Relaxed structures from a DFT study of Ti on Hf's site in HfO2 (P21/c)

They can include metastable forms and reference structures, such as a clean host or a free molecule. Learned potentials proposed many of the starting structures, and made any amorphous part.

A periodic cell (Hf23O48Ti), relaxed in r2SCAN:
72
Lattice="5.9776 -5.1817 -5.2301 5.9776 5.1817 -5.2301 3.3847 0 10.4407" pbc="T T T"
O 8.482 0.882 -7.036
Hf 10.208 -0.226 -6.768
Hf 7.292 -2.816 -6.32
Hf 7.304 2.383 -6.308
O 9.013 -1.735 -6.015
O 10.841 1.264 -5.364
O 6.221 -1.251 -5.111
O 11.326 -1.257 -5.106
O 6.248 3.992 -5.058
O 8.01 -3.516 -4.397
O 8.045 1.724 -4.417
Hf 9.75 2.818 -4.154
Hf 9.768 -2.374 -4.138
Hf 6.868 0.217 -3.705
Hf 11.99 0.218 -3.707
O 8.58 -0.886 -3.422
O 5.346 -3.888 -2.771
O 5.305 1.329 -2.736
O 10.414 1.337 -2.747
O 5.784 -1.349 -2.503
O 10.902 -1.338 -2.503
O 5.78 3.834 -2.484
O 7.596 -4.327 -1.868
O 2.503 0.871 -1.804
O 7.612 0.865 -1.812
O 12.729 0.878 -1.823
Hf 4.219 -0.216 -1.536
Hf 9.33 -0.219 -1.534
Hf 14.46 -0.204 -1.524
Hf 6.432 -2.818 -1.116
Hf 6.438 2.378 -1.098
O 3.049 -1.722 -0.807
O 8.158 -1.736 -0.826
O 8.158 3.463 -0.818
O 4.862 1.257 -0.12
O 9.98 1.256 -0.129
O 5.357 -1.254 0.11
O 10.464 -1.254 0.108
O 7.191 -3.481 0.77
O 7.177 1.726 0.802
O 12.294 1.718 0.789
Hf 8.896 -2.377 1.071
Hf 8.896 2.815 1.082
Hf 6.007 0.22 1.512
Hf 11.117 0.221 1.519
Ti 0.973 0.261 1.53
O 7.717 -0.877 1.797
O 12.818 -0.88 1.808
O 2.544 -0.836 1.779
O 7.725 4.312 1.806
O 9.555 -3.846 2.477
O 4.431 1.333 2.487
O 9.547 1.336 2.486
O 4.88 -1.331 2.713
O 10.03 -1.336 2.722
O 10.037 3.849 2.734
O 6.745 0.869 3.408
Hf 3.341 -0.205 3.686
Hf 8.465 -0.215 3.692
Hf 5.569 -2.806 4.134
Hf 5.59 2.378 4.143
O 7.291 -1.722 4.406
O 7.315 3.468 4.422
O 9.118 -3.909 5.091
O 4.008 1.256 5.092
O 9.122 1.271 5.097
O 4.491 -1.254 5.34
O 6.325 1.731 6.026
Hf 8.051 -2.402 6.294
Hf 8.066 2.844 6.318
Hf 5.16 0.219 6.74
O 6.866 -0.877 7.018

A periodic cell (Hf23O48Ti, charge +2), relaxed in r2SCAN:
72
Lattice="5.9776 -5.1817 -5.2301 5.9776 5.1817 -5.2301 3.3847 0 10.4407" pbc="T T T"
O 8.467 0.849 -7.039
Hf 10.156 -0.235 -6.732
Hf 7.302 2.356 -6.332
O 8.954 -1.829 -5.911
O 10.814 1.28 -5.356
O 6.253 -1.281 -5.133
O 11.312 -1.246 -5.118
O 6.21 3.929 -5.071
O 8.03 1.722 -4.443
Hf 9.72 2.803 -4.165
Hf 9.841 -2.336 -4.07
Hf 6.872 0.216 -3.716
Hf 12.007 0.234 -3.732
O 7.87 -3.503 -3.516
O 8.611 -0.845 -3.433
O 10.45 1.347 -2.754
O 5.335 -3.929 -2.709
O 5.298 1.35 -2.721
O 5.764 -1.317 -2.528
O 10.922 -1.326 -2.514
O 5.817 3.89 -2.503
O 7.827 -4.014 -2.117
O 12.799 0.937 -1.894
O 2.467 0.886 -1.774
O 7.634 0.918 -1.848
Hf 14.459 -0.213 -1.553
Hf 4.178 -0.192 -1.538
Hf 9.329 -0.189 -1.547
Hf 6.355 -2.732 -1.11
Hf 6.446 2.37 -1.095
O 3.03 -1.721 -0.812
O 8.1 -1.653 -0.824
O 8.115 3.569 -0.811
O 4.847 1.268 -0.105
O 10.009 1.271 -0.144
O 5.346 -1.263 0.092
O 10.453 -1.264 0.08
O 7.255 -3.601 0.579
O 12.369 1.646 0.751
O 7.208 1.703 0.751
Hf 8.877 -2.38 0.997
Hf 8.903 2.819 1.067
Ti 0.779 0.004 1.522
Hf 6.027 0.219 1.491
Hf 11.126 0.212 1.488
O 2.484 -0.852 1.788
O 7.675 -0.946 1.809
O 7.71 4.275 1.83
O 12.795 -0.951 1.873
O 9.533 -3.84 2.435
O 4.478 1.333 2.483
O 9.56 1.329 2.457
O 4.878 -1.326 2.701
O 10.01 -1.324 2.659
O 10.031 3.849 2.726
O 6.771 0.883 3.377
Hf 3.426 -0.239 3.674
Hf 8.449 -0.213 3.675
Hf 10.613 -2.738 3.983
Hf 5.604 -2.817 4.127
Hf 5.597 2.374 4.128
O 7.317 -1.727 4.435
O 7.291 3.497 4.441
O 9.337 -3.947 5.136
O 4.021 1.237 5.062
O 9.111 1.248 5.088
O 4.507 -1.269 5.323
O 6.317 1.696 6.009
Hf 8.073 -2.398 6.306
Hf 8.01 2.782 6.306
Hf 5.145 0.196 6.735
O 6.85 -0.898 7.025

A periodic cell (Hf23O48Ti, charge -2, atomic moments summing to 1.7 μB), relaxed in r2SCAN:
72
Lattice="5.9776 -5.1817 -5.2301 5.9776 5.1817 -5.2301 3.3847 0 10.4407" pbc="T T T"
O 8.445 0.837 -7.012
Hf 10.229 -0.203 -6.774
Hf 7.326 -2.849 -6.27
Hf 7.29 2.39 -6.31
O 9.036 -1.722 -6.053
O 10.852 1.244 -5.315
O 6.209 3.869 -5.188
O 6.229 -1.251 -5.11
O 11.351 -1.255 -5.11
O 8.054 -3.406 -4.434
O 8.033 1.734 -4.416
Hf 9.726 -2.383 -4.167
Hf 9.752 2.834 -4.137
Hf 6.871 0.219 -3.713
Hf 11.976 0.218 -3.698
O 8.608 -0.833 -3.429
O 5.185 -3.815 -2.654
O 5.307 1.318 -2.748
O 10.41 1.347 -2.722
O 5.817 -1.331 -2.502
O 10.901 -1.324 -2.488
O 5.752 3.797 -2.484
O 7.607 -4.298 -1.785
O 2.523 0.855 -1.827
O 7.611 0.868 -1.805
O 12.726 0.875 -1.815
Hf 4.229 -0.233 -1.542
Hf 9.327 -0.215 -1.529
Hf 14.474 -0.211 -1.523
Hf 6.433 -2.839 -1.107
Hf 6.424 2.381 -1.103
O 3.067 -1.75 -0.831
O 8.162 -1.722 -0.812
O 8.154 3.455 -0.813
O 4.878 1.25 -0.136
O 9.975 1.257 -0.122
O 5.365 -1.252 0.108
O 10.466 -1.252 0.119
O 7.183 -3.458 0.816
O 7.183 1.724 0.803
O 12.275 1.731 0.805
Hf 8.905 -2.383 1.079
Hf 8.899 2.821 1.07
Hf 6.006 0.219 1.516
Hf 11.12 0.218 1.537
Ti 0.849 0.226 1.554
O 2.649 -0.874 1.799
O 7.729 -0.869 1.792
O 12.82 -0.865 1.789
O 7.724 4.311 1.806
O 9.571 -3.868 2.467
O 4.452 1.343 2.482
O 9.536 1.344 2.485
O 4.959 -1.331 2.725
O 10.025 -1.35 2.726
O 10.057 3.848 2.687
O 6.759 0.877 3.406
Hf 3.309 -0.207 3.638
Hf 8.474 -0.233 3.697
Hf 5.578 -2.802 4.14
Hf 5.581 2.375 4.134
O 7.284 -1.711 4.411
O 7.267 3.491 4.413
O 9.044 -3.874 5.05
O 9.113 1.238 5.092
O 4.014 1.264 5.092
O 4.489 -1.252 5.323
O 6.334 1.729 6.013
Hf 8.08 -2.427 6.309
Hf 8.076 2.857 6.297
Hf 5.171 0.214 6.721
O 6.885 -0.876 7.005

A periodic cell (Hf23O48Ti, charge -1, atomic moments summing to 0.9 μB), relaxed in r2SCAN:
72
Lattice="5.9776 -5.1817 -5.2301 5.9776 5.1817 -5.2301 3.3847 0 10.4407" pbc="T T T"
O 8.466 0.867 -7.026
Hf 10.219 -0.204 -6.77
Hf 7.311 -2.822 -6.303
Hf 7.299 2.394 -6.307
O 9.025 -1.724 -6.041
O 10.848 1.254 -5.337
O 11.335 -1.256 -5.111
O 6.227 -1.244 -5.11
O 6.24 3.943 -5.123
O 8.04 -3.474 -4.435
O 8.042 1.729 -4.42
Hf 9.733 -2.384 -4.159
Hf 9.753 2.833 -4.141
Hf 6.871 0.224 -3.708
Hf 11.98 0.217 -3.703
O 8.591 -0.861 -3.425
O 5.259 -3.839 -2.7
O 5.307 1.339 -2.742
O 10.412 1.345 -2.732
O 5.799 -1.331 -2.503
O 10.901 -1.326 -2.494
O 5.781 3.836 -2.486
O 7.584 -4.328 -1.828
O 2.511 0.867 -1.821
O 7.613 0.873 -1.81
O 12.731 0.88 -1.818
Hf 4.223 -0.218 -1.538
Hf 9.33 -0.214 -1.532
Hf 14.468 -0.201 -1.523
Hf 6.427 -2.822 -1.109
Hf 6.433 2.386 -1.098
O 3.059 -1.728 -0.817
O 8.162 -1.731 -0.825
O 8.158 3.465 -0.811
O 4.875 1.257 -0.131
O 9.982 1.259 -0.124
O 5.363 -1.248 0.108
O 10.466 -1.249 0.113
O 7.185 -3.467 0.791
O 7.184 1.728 0.802
O 12.291 1.729 0.797
Hf 8.898 -2.376 1.072
Hf 8.899 2.822 1.078
Hf 6.007 0.224 1.514
Hf 11.119 0.225 1.527
Ti 0.917 0.243 1.566
O 2.613 -0.865 1.801
O 7.725 -0.867 1.794
O 12.827 -0.864 1.794
O 7.725 4.315 1.806
O 9.563 -3.848 2.471
O 4.444 1.343 2.485
O 9.543 1.347 2.486
O 4.936 -1.328 2.725
O 10.03 -1.336 2.723
O 10.046 3.854 2.71
O 6.754 0.879 3.407
Hf 3.332 -0.211 3.661
Hf 8.47 -0.216 3.694
Hf 5.578 -2.801 4.137
Hf 5.585 2.382 4.136
O 7.294 -1.715 4.408
O 7.295 3.484 4.415
O 9.1 -3.894 5.079
O 4.011 1.263 5.089
O 9.117 1.264 5.095
O 4.492 -1.25 5.331
O 6.332 1.736 6.02
Hf 8.067 -2.404 6.303
Hf 8.072 2.858 6.303
Hf 5.165 0.224 6.728
O 6.875 -0.873 7.012

A periodic cell (Hf47O96Ti), relaxed in r2SCAN:
144
Lattice="-4.249 10.3634 -5.2171 -4.249 -10.3634 -5.2171 -6.8419 0 10.4537" pbc="T T T"
Ti -7.527 0.257 -8.9
O -9.119 1.303 -7.973
O -8.69 -1.347 -7.695
O -6.873 0.855 -7.069
O -6.859 -4.313 -7.017
Hf -10.233 -0.22 -6.752
Hf -8.036 -2.803 -6.302
Hf -8.035 2.367 -6.318
O -6.314 -1.72 -6.021
O -6.312 3.448 -6.03
O -4.489 -9.087 -5.339
O -4.492 -3.926 -5.332
O -9.598 1.262 -5.342
O -4.497 1.251 -5.34
O -4.482 6.45 -5.331
O -9.117 -1.256 -5.088
O -7.29 -3.457 -4.403
O -7.281 1.702 -4.431
O -7.279 6.909 -4.398
Hf -5.557 -7.577 -4.13
Hf -10.685 -2.373 -4.123
Hf -5.573 -2.376 -4.124
Hf -5.576 2.803 -4.132
Hf -5.542 8.02 -4.111
Hf -8.459 -4.967 -3.684
Hf -3.356 -4.965 -3.692
Hf -8.464 0.215 -3.689
Hf -3.349 0.212 -3.687
Hf -8.461 5.405 -3.688
Hf -3.356 5.399 -3.688
O -6.743 -6.054 -3.408
O -11.863 -0.869 -3.399
O -6.745 -0.87 -3.406
O -6.75 4.305 -3.409
O -10.034 -3.847 -2.711
O -4.916 -3.85 -2.718
O -10.032 1.334 -2.72
O -4.92 1.332 -2.723
O -4.92 6.509 -2.718
O -4.44 -6.525 -2.487
O -9.551 -1.333 -2.479
O -4.433 -1.337 -2.481
O -9.555 3.847 -2.476
O -4.437 3.845 -2.488
O -7.724 -4.312 -1.79
O -2.608 -4.316 -1.798
O -12.838 0.873 -1.786
O -7.723 0.873 -1.798
O -2.609 0.868 -1.797
O -7.725 6.049 -1.792
Hf -6.005 -5.397 -1.518
Hf -11.12 -0.215 -1.512
Hf -6.005 -0.217 -1.515
Hf -6.004 4.965 -1.516
Hf -8.9 -2.807 -1.071
Hf -3.768 -2.805 -1.066
Hf -8.899 2.374 -1.074
Hf -3.782 2.374 -1.079
Hf -8.896 7.556 -1.072
O -7.182 -6.897 -0.792
O -12.29 -1.723 -0.789
O -7.183 -1.72 -0.793
O -2.042 -1.719 -0.793
O -7.184 3.461 -0.794
O -2.062 3.456 -0.803
O -7.177 8.645 -0.796
O -10.477 -3.917 -0.097
O -5.346 -3.922 -0.106
O -10.474 1.259 -0.102
O -5.355 1.258 -0.109
O -10.47 6.435 -0.101
O -5.353 6.438 -0.109
O -9.987 -6.432 0.131
O -4.867 -6.438 0.122
O -9.988 -1.253 0.134
O -4.869 -1.256 0.128
O -9.995 3.92 0.14
O -4.87 3.925 0.125
O -8.156 -8.642 0.817
O -13.271 -3.454 0.832
O -8.158 -3.462 0.82
O -8.16 1.722 0.819
O -3.04 1.72 0.811
O -8.157 6.905 0.819
O -13.302 1.66 0.853
Hf -6.437 -7.552 1.093
Hf -11.567 -2.366 1.097
Hf -6.439 -2.375 1.097
Hf -11.551 2.806 1.111
Hf -6.439 2.81 1.096
Hf -9.336 -4.963 1.542
Hf -9.334 0.218 1.537
Hf -4.216 0.22 1.536
Hf -9.333 5.404 1.541
O -7.62 -6.056 1.826
O -7.621 -0.872 1.818
O -2.509 -0.873 1.813
O -12.793 -0.84 1.803
O -12.735 4.297 1.826
O -7.617 4.316 1.818
O -10.903 -3.843 2.508
O -5.789 -3.85 2.506
O -10.911 1.334 2.505
O -5.79 1.334 2.505
O -10.904 6.517 2.511
O -10.419 -6.522 2.745
O -10.457 -1.329 2.733
O -5.308 -1.334 2.74
O -10.42 3.843 2.74
O -5.304 3.848 2.736
O -10.415 9.031 2.756
O -8.596 -4.318 3.437
O -8.598 0.864 3.43
O -3.465 0.881 3.416
O -8.595 6.057 3.434
Hf -11.987 -5.4 3.716
Hf -6.879 -5.406 3.714
Hf -12 -0.214 3.708
Hf -6.874 -0.218 3.709
Hf -11.984 4.966 3.717
Hf -6.874 4.969 3.707
Hf -9.783 -8.001 4.146
Hf -4.646 2.373 4.142
Hf -9.772 -2.807 4.151
Hf -9.767 2.372 4.151
Hf -9.765 7.567 4.159
O -8.054 -1.722 4.428
O -8.05 3.459 4.426
O -8.061 -6.92 4.453
O -6.219 1.256 5.114
O -10.841 -6.437 5.356
O -10.849 -1.258 5.356
O -5.74 -1.257 5.354
O -10.853 3.929 5.354
O -10.817 9.169 5.402
O -9.025 -3.462 6.042
O -9.026 1.724 6.041
Hf -7.309 -2.372 6.324
Hf -7.305 2.809 6.316
Hf -5.081 0.218 6.756
O -8.474 -0.868 7.046
O -8.478 4.314 7.038
O -6.65 1.337 7.724
Hf -7.722 -0.206 8.953

A periodic cell (Hf47O96Ti, charge +2), relaxed in r2SCAN:
144
Lattice="-4.249 10.3634 -5.2171 -4.249 -10.3634 -5.2171 -6.8419 0 10.4537" pbc="T T T"
Ti -7.713 -0.002 -8.909
O -9.116 1.267 -7.915
O -8.643 -1.292 -7.714
O -6.645 1.163 -7.319
O -6.863 -4.295 -7.024
Hf -10.281 -0.208 -6.724
Hf -8.041 -2.809 -6.283
Hf -8.111 2.449 -6.29
O -6.361 -1.615 -6.018
O -6.369 3.512 -6
O -4.486 1.231 -5.359
O -4.5 -3.93 -5.341
O -9.625 1.276 -5.321
O -4.5 6.439 -5.328
O -9.13 -1.253 -5.103
O -7.224 1.584 -4.584
O -7.277 -3.466 -4.435
O -7.303 6.872 -4.416
Hf -5.586 2.797 -4.154
Hf -5.544 -7.583 -4.116
Hf -10.697 -2.369 -4.119
Hf -5.577 -2.365 -4.127
Hf -5.616 7.963 -4.125
Hf -8.467 -4.968 -3.697
Hf -3.354 -4.962 -3.695
Hf -8.469 0.205 -3.696
Hf -3.35 0.21 -3.689
Hf -8.487 5.388 -3.667
Hf -3.375 5.389 -3.692
O -6.751 -6.076 -3.417
O -11.88 -0.862 -3.386
O -6.768 -0.9 -3.384
O -6.79 4.249 -3.387
O -10.038 -3.848 -2.72
O -4.929 -3.841 -2.727
O -10.04 1.327 -2.71
O -4.909 1.334 -2.733
O -4.932 6.534 -2.711
O -4.465 -6.506 -2.497
O -9.56 -1.327 -2.485
O -4.438 -1.33 -2.494
O -9.584 3.837 -2.461
O -4.442 3.853 -2.491
O -7.73 -4.298 -1.814
O -2.616 -4.299 -1.817
O -7.699 0.913 -1.846
O -2.587 0.878 -1.807
O -7.725 6.05 -1.804
O -12.873 0.883 -1.73
Hf -6.039 -5.385 -1.526
Hf -11.137 -0.207 -1.505
Hf -6.007 -0.218 -1.519
Hf -6.014 4.95 -1.513
Hf -8.906 -2.794 -1.08
Hf -3.801 -2.81 -1.086
Hf -8.898 2.364 -1.076
Hf -3.777 2.374 -1.083
Hf -8.91 7.541 -1.076
O -7.202 -6.885 -0.773
O -12.312 -1.721 -0.788
O -7.196 -1.704 -0.781
O -2.065 -1.725 -0.795
O -2.03 3.433 -0.797
O -7.198 3.47 -0.778
O -7.197 8.64 -0.787
O -12.368 3.354 -0.65
O -10.485 -3.907 -0.108
O -5.363 -3.936 -0.108
O -10.497 1.267 -0.083
O -5.335 1.258 -0.113
O -10.479 6.419 -0.101
O -5.354 6.434 -0.108
O -4.876 -6.453 0.128
O -9.992 -6.425 0.117
O -10.002 -1.25 0.129
O -4.869 -1.264 0.124
O -4.864 3.916 0.12
O -10.003 3.916 0.153
O -8.176 -8.65 0.829
O -13.284 -3.469 0.815
O -8.155 -3.477 0.811
O -8.151 1.703 0.8
O -2.991 1.677 0.794
O -8.161 6.907 0.817
Hf -6.468 -7.567 1.11
Hf -11.581 -2.386 1.074
Hf -6.436 -2.386 1.097
Hf -6.435 2.806 1.093
Hf -11.471 2.839 1.187
Hf -9.338 -4.952 1.521
Hf -9.304 0.208 1.523
Hf -4.219 0.212 1.53
Hf -9.318 5.413 1.537
O -13.436 1.666 1.742
O -12.85 -0.859 1.805
O -7.618 -0.892 1.824
O -2.505 -0.895 1.837
O -12.715 4.319 1.833
O -7.618 4.307 1.815
O -7.666 -6.103 1.878
O -5.82 -3.879 2.517
O -10.902 -3.848 2.498
O -10.858 1.323 2.51
O -5.785 1.325 2.496
O -10.899 6.515 2.509
O -10.448 -6.507 2.702
O -5.302 -1.351 2.737
O -10.468 -1.339 2.723
O -10.411 3.842 2.746
O -5.301 3.846 2.727
O -10.427 9.031 2.765
O -8.584 0.852 3.428
O -3.471 0.886 3.418
O -8.587 6.054 3.423
O -8.618 -4.359 3.451
Hf -12.013 -5.386 3.707
Hf -6.909 -5.437 3.74
Hf -11.905 -0.251 3.699
Hf -6.867 -0.227 3.709
Hf -12.002 4.979 3.72
Hf -6.862 4.971 3.693
Hf -9.844 -7.927 4.027
Hf -4.663 2.376 4.142
Hf -9.763 7.535 4.141
Hf -9.759 -2.827 4.151
Hf -9.748 2.36 4.151
O -8.053 -1.736 4.423
O -8.051 3.465 4.416
O -6.225 1.254 5.11
O -11.118 -9.134 5.172
O -10.82 -6.461 5.348
O -10.842 -1.271 5.34
O -10.873 3.91 5.35
O -5.745 -1.263 5.358
O -10.865 9.11 5.399
O -9.029 -3.467 6.031
O -9.031 1.716 6.03
Hf -7.309 -2.382 6.319
Hf -7.328 2.815 6.284
Hf -5.095 0.205 6.761
O -8.499 4.315 7.035
O -8.476 -0.877 7.052
O -6.678 1.343 7.707
Hf -7.736 -0.223 8.932

A periodic cell (Hf47O96Ti, charge -2, atomic moments summing to 1.7 μB), relaxed in r2SCAN:
144
Lattice="-4.249 10.3634 -5.2171 -4.249 -10.3634 -5.2171 -6.8419 0 10.4537" pbc="T T T"
Ti -7.653 0.222 -8.89
O -8.732 -1.396 -7.692
O -6.853 -4.316 -7.028
O -6.863 0.886 -6.989
Hf -10.225 -0.211 -6.76
Hf -8.041 -2.815 -6.318
Hf -8.039 2.346 -6.323
O -6.326 -1.73 -6.019
O -6.316 3.465 -6.024
O -4.564 -9.058 -5.378
O -4.49 -3.925 -5.34
O -9.606 1.246 -5.297
O -4.484 1.255 -5.34
O -4.49 6.415 -5.341
O -9.113 -1.262 -5.09
O -7.29 -3.466 -4.406
O -7.297 1.725 -4.399
O -7.283 6.905 -4.413
Hf -5.532 -7.605 -4.123
Hf -10.683 -2.377 -4.135
Hf -5.573 -2.372 -4.14
Hf -5.573 2.797 -4.143
Hf -5.539 8.026 -4.137
Hf -8.447 -4.978 -3.692
Hf -3.35 -4.965 -3.699
Hf -8.47 0.218 -3.689
Hf -3.35 0.21 -3.7
Hf -8.453 5.405 -3.701
Hf -3.352 5.394 -3.701
O -6.738 -6.064 -3.41
O -11.85 -0.873 -3.411
O -6.751 -0.871 -3.412
O -6.747 4.305 -3.415
O -10.026 -3.854 -2.725
O -4.921 -3.846 -2.729
O -10.032 1.335 -2.709
O -4.926 1.324 -2.731
O -4.921 6.487 -2.739
O -5.042 -8.999 -2.642
O -4.41 -6.505 -2.496
O -9.547 -1.342 -2.483
O -4.441 -1.338 -2.494
O -9.544 3.844 -2.492
O -4.437 3.83 -2.494
O -7.719 -4.321 -1.798
O -2.606 -4.303 -1.807
O -12.817 0.86 -1.809
O -7.725 0.864 -1.793
O -2.614 0.863 -1.81
O -7.72 6.044 -1.8
Hf -5.994 -5.411 -1.533
Hf -11.118 -0.227 -1.51
Hf -6.004 -0.22 -1.524
Hf -5.997 4.96 -1.531
Hf -8.902 -2.82 -1.078
Hf -3.777 -2.807 -1.079
Hf -8.902 2.374 -1.074
Hf -3.771 2.365 -1.082
Hf -8.885 7.556 -1.078
O -7.177 -6.91 -0.803
O -12.278 -1.744 -0.808
O -7.183 -1.728 -0.804
O -2.1 -1.693 -0.8
O -7.176 3.455 -0.805
O -2.079 3.469 -0.803
O -7.181 8.636 -0.795
O -10.452 -3.945 -0.112
O -5.355 -3.927 -0.119
O -10.455 1.247 -0.109
O -5.359 1.254 -0.119
O -10.463 6.44 -0.109
O -5.352 6.432 -0.121
O -9.98 -6.449 0.131
O -4.874 -6.434 0.118
O -9.973 -1.263 0.125
O -4.88 -1.256 0.119
O -9.968 3.928 0.119
O -4.871 3.923 0.118
O -8.152 -8.639 0.813
O -13.266 -3.477 0.813
O -8.154 -3.465 0.814
O -8.151 1.718 0.813
O -3.054 1.723 0.812
O -13.251 1.771 0.8
O -8.153 6.894 0.814
Hf -6.43 -7.557 1.09
Hf -11.568 -2.353 1.11
Hf -6.437 -2.378 1.088
Hf -11.585 2.793 1.082
Hf -6.435 2.805 1.086
Hf -9.336 -4.972 1.541
Hf -9.337 0.213 1.537
Hf -4.214 0.215 1.531
Hf -9.334 5.39 1.538
O -7.604 -6.045 1.803
O -12.693 -0.89 1.824
O -7.608 -0.869 1.805
O -2.523 -0.875 1.808
O -12.71 4.341 1.81
O -7.609 4.305 1.808
O -10.897 -3.848 2.505
O -5.775 -3.85 2.492
O -10.886 1.339 2.504
O -5.794 1.334 2.494
O -10.896 6.522 2.502
O -10.411 -6.526 2.744
O -10.377 -1.336 2.741
O -5.308 -1.343 2.729
O -10.41 3.85 2.748
O -5.299 3.84 2.732
O -10.396 9.029 2.713
O -8.581 -4.305 3.422
O -3.502 0.844 3.432
O -8.576 0.869 3.423
O -8.585 6.036 3.423
Hf -11.979 -5.415 3.715
Hf -6.862 -5.4 3.7
Hf -12.033 -0.214 3.659
Hf -6.865 -0.22 3.699
Hf -11.984 4.958 3.71
Hf -6.872 4.959 3.703
Hf -9.768 -2.802 4.143
Hf -9.767 2.365 4.144
Hf -4.643 2.365 4.138
Hf -9.774 7.566 4.15
Hf -9.749 -8.032 4.192
O -8.029 -6.894 4.401
O -8.04 -1.72 4.421
O -8.038 3.45 4.427
O -6.212 1.252 5.107
O -10.842 -6.429 5.35
O -10.851 -1.26 5.347
O -5.727 -1.259 5.334
O -10.862 9.044 5.276
O -10.837 3.912 5.352
O -9.019 -3.452 6.034
O -9.01 1.711 6.036
Hf -7.3 -2.368 6.314
Hf -7.292 2.8 6.326
Hf -5.073 0.213 6.747
O -8.475 -0.874 7.039
O -8.475 4.299 7.037
O -6.635 1.317 7.712
Hf -7.71 -0.216 8.95

A periodic cell (Hf47O96Ti, charge -1, atomic moments summing to 0.9 μB), relaxed in r2SCAN:
144
Lattice="-4.249 10.3634 -5.2171 -4.249 -10.3634 -5.2171 -6.8419 0 10.4537" pbc="T T T"
Ti -7.581 0.231 -8.874
O -8.701 -1.357 -7.694
O -6.858 -4.314 -7.022
O -6.886 0.852 -7.03
Hf -10.23 -0.209 -6.755
Hf -8.036 -2.805 -6.307
Hf -8.042 2.358 -6.32
O -6.317 -1.728 -6.014
O -6.311 3.451 -6.032
O -4.515 -9.08 -5.351
O -4.49 -3.924 -5.334
O -9.604 1.255 -5.314
O -4.49 1.255 -5.341
O -4.487 6.434 -5.336
O -9.113 -1.256 -5.089
O -7.29 -3.46 -4.404
O -7.29 1.715 -4.414
O -7.281 6.908 -4.407
Hf -5.547 -7.589 -4.126
Hf -10.684 -2.374 -4.13
Hf -5.573 -2.374 -4.129
Hf -5.574 2.799 -4.139
Hf -5.539 8.026 -4.127
Hf -8.455 -4.968 -3.687
Hf -3.354 -4.963 -3.695
Hf -8.469 0.218 -3.685
Hf -3.348 0.212 -3.694
Hf -8.457 5.405 -3.695
Hf -3.351 5.397 -3.697
O -6.741 -6.056 -3.41
O -11.856 -0.869 -3.408
O -6.748 -0.868 -3.407
O -6.746 4.309 -3.416
O -4.962 -9.016 -2.687
O -10.032 -3.849 -2.718
O -4.918 -3.847 -2.721
O -10.033 1.338 -2.713
O -4.922 1.329 -2.727
O -4.916 6.506 -2.729
O -4.425 -6.51 -2.492
O -9.549 -1.337 -2.481
O -4.436 -1.335 -2.487
O -9.547 3.847 -2.484
O -4.436 3.842 -2.492
O -7.721 -4.316 -1.793
O -2.607 -4.312 -1.801
O -12.83 0.865 -1.801
O -7.723 0.87 -1.793
O -2.613 0.866 -1.801
O -7.721 6.045 -1.797
Hf -6 -5.402 -1.524
Hf -11.119 -0.22 -1.511
Hf -6.005 -0.218 -1.518
Hf -5.999 4.963 -1.524
Hf -8.902 -2.812 -1.074
Hf -3.773 -2.805 -1.073
Hf -8.9 2.376 -1.073
Hf -3.777 2.372 -1.082
Hf -8.89 7.555 -1.075
O -7.178 -6.904 -0.799
O -12.283 -1.732 -0.799
O -7.181 -1.724 -0.799
O -2.069 -1.709 -0.801
O -7.179 3.46 -0.8
O -2.069 3.461 -0.806
O -7.178 8.638 -0.799
O -10.46 -3.935 -0.108
O -5.348 -3.924 -0.112
O -10.46 1.252 -0.107
O -5.356 1.257 -0.115
O -10.465 6.437 -0.106
O -5.351 6.435 -0.115
O -9.983 -6.44 0.13
O -4.868 -6.435 0.119
O -9.976 -1.256 0.13
O -4.872 -1.255 0.122
O -9.983 3.924 0.127
O -4.868 3.927 0.122
O -8.154 -8.637 0.814
O -13.268 -3.471 0.818
O -8.154 -3.462 0.817
O -13.271 1.712 0.807
O -8.154 1.722 0.816
O -3.049 1.725 0.811
O -8.154 6.9 0.816
Hf -6.433 -7.552 1.092
Hf -11.565 -2.358 1.107
Hf -6.437 -2.375 1.091
Hf -11.58 2.792 1.092
Hf -6.436 2.809 1.09
Hf -9.335 -4.965 1.54
Hf -9.331 0.215 1.536
Hf -4.215 0.219 1.532
Hf -9.337 5.397 1.539
O -7.61 -6.047 1.812
O -12.715 -0.881 1.825
O -7.609 -0.869 1.81
O -2.51 -0.869 1.805
O -12.725 4.32 1.818
O -7.613 4.312 1.81
O -10.898 -3.846 2.511
O -5.781 -3.846 2.497
O -10.893 1.335 2.506
O -5.79 1.337 2.498
O -10.902 6.52 2.506
O -10.418 -6.518 2.741
O -10.4 -1.335 2.743
O -5.304 -1.338 2.733
O -10.416 3.846 2.744
O -5.301 3.846 2.733
O -10.408 9.031 2.73
O -8.587 -4.312 3.43
O -8.584 0.868 3.427
O -3.485 0.864 3.424
O -8.591 6.048 3.428
Hf -11.983 -5.405 3.715
Hf -6.868 -5.401 3.705
Hf -12.009 -0.222 3.682
Hf -6.868 -0.218 3.702
Hf -11.981 4.963 3.712
Hf -6.873 4.966 3.704
Hf -9.765 -2.805 4.149
Hf -9.766 2.37 4.146
Hf -4.646 2.371 4.14
Hf -9.766 -8.009 4.168
Hf -9.77 7.571 4.156
O -8.044 -6.904 4.42
O -8.042 -1.722 4.423
O -8.044 3.456 4.424
O -6.216 1.254 5.109
O -5.73 -1.256 5.342
O -10.839 9.111 5.334
O -10.844 -6.429 5.354
O -10.846 -1.262 5.354
O -10.847 3.922 5.351
O -9.02 -3.456 6.041
O -9.02 1.72 6.039
Hf -7.301 -2.369 6.317
Hf -7.299 2.805 6.318
Hf -5.076 0.218 6.75
O -8.472 -0.869 7.038
O -8.475 4.306 7.037
O -6.645 1.329 7.718
Hf -7.716 -0.209 8.951
